Relaxed structures: SbCl5

Hydrostatic pressure was applied to SbCl5. The atoms and the lattice relaxed at each pressure.

SbCl5 (P21/c), relaxed in r2SCAN+D4 (our DFT code):
{"group": "P2_1/c", "cell": {"a": 9.574, "b": 11.924, "c": 12.305, "beta": 108.49}, "sites": [["Cl", "4e", 0.0186, 0.2499, 0.0804], ["Cl", "4e", 0.0264, 0.0033, 0.7484], ["Cl", "4e", 0.2054, 0.2419, 0.8633], ["Cl", "4e", 0.2113, 0.0195, 0.5549], ["Cl", "4e", 0.2132, 0.5108, 0.5613], ["Cl", "4e", 0.2134, 0.7446, 0.2283], ["Cl", "4e", 0.3957, 0.5204, 0.8464], ["Cl", "4e", 0.4007, 0.745, 0.5379], ["Cl", "4e", 0.404, 0.246, 0.6806], ["Cl", "4e", 0.407, 0.0165, 0.8375], ["Sb", "4e", 0.1847, 0.1293, 0.7039], ["Sb", "4e", 0.3769, 0.6327, 0.6865]]}

SbCl5 (P21/c), relaxed in LDA (CP2K):
{"group": "P2_1/c", "cell": {"a": 9.343, "b": 11.347, "c": 11.813, "beta": 108.18}, "sites": [["Cl", "4e", 0.0073, 0.2378, 0.0762], ["Cl", "4e", 0.0177, 0.0012, 0.7506], ["Cl", "4e", 0.2022, 0.7331, 0.2272], ["Cl", "4e", 0.2044, 0.2457, 0.3712], ["Cl", "4e", 0.2064, 0.5088, 0.5548], ["Cl", "4e", 0.209, 0.0209, 0.5455], ["Cl", "4e", 0.3946, 0.521, 0.8543], ["Cl", "4e", 0.4006, 0.7418, 0.0298], ["Cl", "4e", 0.4031, 0.2407, 0.1765], ["Cl", "4e", 0.4071, 0.0141, 0.8413], ["Sb", "4e", 0.1804, 0.1351, 0.7036], ["Sb", "4e", 0.374, 0.6391, 0.6849]]}

SbCl5 (P21/c), at 1 GPa, relaxed in r2SCAN+D3(BJ) (our DFT code):
{"group": "P2_1/c", "cell": {"a": 9.359, "b": 11.531, "c": 11.956, "beta": 108.44}, "sites": [["Cl", "4e", 0.0101, 0.2481, 0.0766], ["Cl", "4e", 0.018, 0.501, 0.2499], ["Cl", "4e", 0.2032, 0.2451, 0.867], ["Cl", "4e", 0.207, 0.7438, 0.2279], ["Cl", "4e", 0.2076, 0.5054, 0.5563], ["Cl", "4e", 0.2084, 0.0143, 0.5511], ["Cl", "4e", 0.3955, 0.5146, 0.8495], ["Cl", "4e", 0.4, 0.7474, 0.5331], ["Cl", "4e", 0.4028, 0.248, 0.6782], ["Cl", "4e", 0.4061, 0.0111, 0.841], ["Sb", "4e", 0.1803, 0.1281, 0.7036], ["Sb", "4e", 0.3753, 0.6307, 0.6852]]}

SbCl5 (P21/c), at 1 GPa, relaxed in rVV10 (our DFT code):
{"group": "P2_1/c", "cell": {"a": 9.427, "b": 11.465, "c": 11.919, "beta": 108.23}, "sites": [["Cl", "4e", 0.0045, 0.2438, 0.0739], ["Cl", "4e", 0.0134, 0.5018, 0.2507], ["Cl", "4e", 0.2016, 0.7393, 0.2278], ["Cl", "4e", 0.2026, 0.2496, 0.3702], ["Cl", "4e", 0.2035, 0.5047, 0.5533], ["Cl", "4e", 0.2074, 0.0139, 0.5469], ["Cl", "4e", 0.3947, 0.5142, 0.8532], ["Cl", "4e", 0.3998, 0.7469, 0.0297], ["Cl", "4e", 0.4024, 0.2461, 0.1755], ["Cl", "4e", 0.4064, 0.0092, 0.8435], ["Sb", "4e", 0.1776, 0.1302, 0.703], ["Sb", "4e", 0.373, 0.633, 0.6844]]}

SbCl5 (P21/c), at 1 GPa, relaxed in r2SCAN+D4 (our DFT code):
{"group": "P2_1/c", "cell": {"a": 9.379, "b": 11.567, "c": 11.988, "beta": 108.45}, "sites": [["Cl", "4e", 0.0109, 0.2479, 0.077], ["Cl", "4e", 0.0188, 0.5002, 0.2497], ["Cl", "4e", 0.2034, 0.2452, 0.8667], ["Cl", "4e", 0.2076, 0.7435, 0.2279], ["Cl", "4e", 0.2082, 0.5062, 0.5568], ["Cl", "4e", 0.2086, 0.0151, 0.5515], ["Cl", "4e", 0.3955, 0.5154, 0.8492], ["Cl", "4e", 0.4, 0.7475, 0.5335], ["Cl", "4e", 0.4029, 0.2481, 0.6784], ["Cl", "4e", 0.4062, 0.012, 0.8407], ["Sb", "4e", 0.1807, 0.1285, 0.7036], ["Sb", "4e", 0.3754, 0.6312, 0.6853]]}

SbCl5 (P21/c), at 2 GPa, relaxed in r2SCAN+D3(BJ) (our DFT code):
{"group": "P2_1/c", "cell": {"a": 9.243, "b": 11.326, "c": 11.774, "beta": 108.42}, "sites": [["Cl", "4e", 0.006, 0.2462, 0.0748], ["Cl", "4e", 0.0133, 0.5019, 0.2507], ["Cl", "4e", 0.2026, 0.2478, 0.8692], ["Cl", "4e", 0.2038, 0.7423, 0.2277], ["Cl", "4e", 0.2053, 0.5036, 0.5539], ["Cl", "4e", 0.2071, 0.0124, 0.5495], ["Cl", "4e", 0.396, 0.5126, 0.8511], ["Cl", "4e", 0.4, 0.7498, 0.5306], ["Cl", "4e", 0.4023, 0.2498, 0.177], ["Cl", "4e", 0.4054, 0.0093, 0.843], ["Sb", "4e", 0.1781, 0.1283, 0.7037], ["Sb", "4e", 0.3748, 0.6309, 0.6845]]}

SbCl5 (P21/c), at 2 GPa, relaxed in rVV10 (our DFT code):
{"group": "P2_1/c", "cell": {"a": 9.32, "b": 11.291, "c": 11.768, "beta": 108.26}, "sites": [["Cl", "4e", 0.001, 0.2429, 0.0723], ["Cl", "4e", 0.0089, 0.5032, 0.2514], ["Cl", "4e", 0.1989, 0.7388, 0.2275], ["Cl", "4e", 0.2015, 0.5024, 0.5512], ["Cl", "4e", 0.2023, 0.2481, 0.3723], ["Cl", "4e", 0.2064, 0.0116, 0.5459], ["Cl", "4e", 0.3956, 0.5119, 0.8544], ["Cl", "4e", 0.3999, 0.7456, 0.0275], ["Cl", "4e", 0.4018, 0.2449, 0.1747], ["Cl", "4e", 0.4056, 0.007, 0.8454], ["Sb", "4e", 0.1756, 0.1297, 0.7032], ["Sb", "4e", 0.3729, 0.6326, 0.6837]]}

SbCl5 (P21/c), at 2 GPa, relaxed in r2SCAN+D4 (our DFT code):
{"group": "P2_1/c", "cell": {"a": 9.257, "b": 11.355, "c": 11.798, "beta": 108.44}, "sites": [["Cl", "4e", 0.0065, 0.2465, 0.075], ["Cl", "4e", 0.0139, 0.5019, 0.2505], ["Cl", "4e", 0.2027, 0.2473, 0.8689], ["Cl", "4e", 0.2042, 0.7426, 0.2277], ["Cl", "4e", 0.2055, 0.5038, 0.5542], ["Cl", "4e", 0.2072, 0.0127, 0.5497], ["Cl", "4e", 0.3958, 0.5129, 0.8509], ["Cl", "4e", 0.4, 0.7493, 0.5309], ["Cl", "4e", 0.4023, 0.2498, 0.6772], ["Cl", "4e", 0.4055, 0.0095, 0.8427], ["Sb", "4e", 0.1784, 0.1282, 0.7036], ["Sb", "4e", 0.3748, 0.6308, 0.6846]]}

SbCl5 (P21/c), at 3 GPa, relaxed in r2SCAN+D3(BJ) (our DFT code):
{"group": "P2_1/c", "cell": {"a": 9.149, "b": 11.176, "c": 11.638, "beta": 108.45}, "sites": [["Cl", "4e", 0.0029, 0.2452, 0.0733], ["Cl", "4e", 0.0096, 0.5031, 0.2511], ["Cl", "4e", 0.2013, 0.7416, 0.2274], ["Cl", "4e", 0.2023, 0.2491, 0.871], ["Cl", "4e", 0.2033, 0.5018, 0.552], ["Cl", "4e", 0.2062, 0.0106, 0.5482], ["Cl", "4e", 0.3964, 0.5108, 0.8523], ["Cl", "4e", 0.4001, 0.7491, 0.0286], ["Cl", "4e", 0.4018, 0.2486, 0.1762], ["Cl", "4e", 0.4049, 0.0073, 0.8445], ["Sb", "4e", 0.1765, 0.128, 0.7038], ["Sb", "4e", 0.3744, 0.6306, 0.684]]}

SbCl5 (P21/c), at 3 GPa, relaxed in rVV10 (our DFT code):
{"group": "P2_1/c", "cell": {"a": 9.231, "b": 11.156, "c": 11.65, "beta": 108.3}, "sites": [["Cl", "4e", 0.0017, 0.7421, 0.4289], ["Cl", "4e", 0.0053, 0.5041, 0.2518], ["Cl", "4e", 0.1967, 0.7383, 0.2272], ["Cl", "4e", 0.1999, 0.5007, 0.5495], ["Cl", "4e", 0.2022, 0.247, 0.374], ["Cl", "4e", 0.2057, 0.0099, 0.545], ["Cl", "4e", 0.3964, 0.5102, 0.8552], ["Cl", "4e", 0.4001, 0.7446, 0.0257], ["Cl", "4e", 0.4013, 0.2438, 0.1742], ["Cl", "4e", 0.405, 0.0052, 0.8468], ["Sb", "4e", 0.1742, 0.1293, 0.7035], ["Sb", "4e", 0.3727, 0.6324, 0.6832]]}

SbCl5 (P21/c), at 3 GPa, relaxed in r2SCAN+D4 (our DFT code):
{"group": "P2_1/c", "cell": {"a": 9.163, "b": 11.2, "c": 11.659, "beta": 108.45}, "sites": [["Cl", "4e", 0.0034, 0.2454, 0.0736], ["Cl", "4e", 0.0101, 0.503, 0.251], ["Cl", "4e", 0.2016, 0.7418, 0.2275], ["Cl", "4e", 0.2024, 0.2488, 0.8707], ["Cl", "4e", 0.2035, 0.5021, 0.5522], ["Cl", "4e", 0.2063, 0.0109, 0.5484], ["Cl", "4e", 0.3963, 0.511, 0.8521], ["Cl", "4e", 0.4, 0.7494, 0.0289], ["Cl", "4e", 0.4019, 0.2489, 0.1763], ["Cl", "4e", 0.405, 0.0076, 0.8442], ["Sb", "4e", 0.1767, 0.128, 0.7037], ["Sb", "4e", 0.3744, 0.6306, 0.6841]]}

SbCl5 (P21/c), at 4 GPa, relaxed in r2SCAN+D3(BJ) (our DFT code):
{"group": "P2_1/c", "cell": {"a": 9.072, "b": 11.056, "c": 11.53, "beta": 108.45}, "sites": [["Cl", "4e", 0.0005, 0.2444, 0.0722], ["Cl", "4e", 0.0065, 0.504, 0.2515], ["Cl", "4e", 0.1993, 0.741, 0.2273], ["Cl", "4e", 0.2018, 0.5004, 0.5505], ["Cl", "4e", 0.2022, 0.2498, 0.3724], ["Cl", "4e", 0.2056, 0.0092, 0.5473], ["Cl", "4e", 0.397, 0.5094, 0.8532], ["Cl", "4e", 0.4002, 0.7481, 0.0271], ["Cl", "4e", 0.4014, 0.2476, 0.1756], ["Cl", "4e", 0.4045, 0.0058, 0.8456], ["Sb", "4e", 0.1753, 0.1277, 0.7039], ["Sb", "4e", 0.3741, 0.6304, 0.6836]]}

SbCl5 (P21/c), at 4 GPa, relaxed in rVV10 (our DFT code):
{"group": "P2_1/c", "cell": {"a": 9.155, "b": 11.046, "c": 11.553, "beta": 108.33}, "sites": [["Cl", "4e", 0.0023, 0.5048, 0.2521], ["Cl", "4e", 0.0039, 0.7416, 0.4299], ["Cl", "4e", 0.1949, 0.7378, 0.227], ["Cl", "4e", 0.1987, 0.0006, 0.0481], ["Cl", "4e", 0.2023, 0.2461, 0.3754], ["Cl", "4e", 0.2052, 0.0085, 0.5444], ["Cl", "4e", 0.3972, 0.5089, 0.8559], ["Cl", "4e", 0.4003, 0.7438, 0.0242], ["Cl", "4e", 0.401, 0.2429, 0.1738], ["Cl", "4e", 0.4045, 0.0038, 0.8479], ["Sb", "4e", 0.1731, 0.129, 0.7037], ["Sb", "4e", 0.3725, 0.6323, 0.6828]]}

SbCl5 (P21/c), at 4 GPa, relaxed in r2SCAN+D4 (our DFT code):
{"group": "P2_1/c", "cell": {"a": 9.085, "b": 11.077, "c": 11.548, "beta": 108.45}, "sites": [["Cl", "4e", 0.0009, 0.2446, 0.0724], ["Cl", "4e", 0.007, 0.5038, 0.2514], ["Cl", "4e", 0.1996, 0.7411, 0.2273], ["Cl", "4e", 0.202, 0.5007, 0.5507], ["Cl", "4e", 0.2022, 0.25, 0.8722], ["Cl", "4e", 0.2057, 0.0094, 0.5475], ["Cl", "4e", 0.3969, 0.5096, 0.8531], ["Cl", "4e", 0.4002, 0.7483, 0.0274], ["Cl", "4e", 0.4015, 0.2478, 0.1757], ["Cl", "4e", 0.4046, 0.0061, 0.8454], ["Sb", "4e", 0.1755, 0.1278, 0.7038], ["Sb", "4e", 0.3741, 0.6304, 0.6837]]}

SbCl5 (P21/c), at 4 GPa, relaxed in LDA (CP2K):
{"group": "P2_1/c", "cell": {"a": 8.963, "b": 10.762, "c": 11.302, "beta": 108.34}, "sites": [["Cl", "4e", 0, 0.0051, 0.2471], ["Cl", "4e", 0.0063, 0.7377, 0.4303], ["Cl", "4e", 0.1919, 0.7336, 0.2258], ["Cl", "4e", 0.198, 0.0012, 0.0464], ["Cl", "4e", 0.2029, 0.2422, 0.3784], ["Cl", "4e", 0.2053, 0.0095, 0.5424], ["Cl", "4e", 0.398, 0.5101, 0.8576], ["Cl", "4e", 0.4005, 0.7394, 0.021], ["Cl", "4e", 0.4006, 0.2383, 0.1739], ["Cl", "4e", 0.4045, 0.0035, 0.8492], ["Sb", "4e", 0.173, 0.1309, 0.7045], ["Sb", "4e", 0.3729, 0.6353, 0.6819]]}
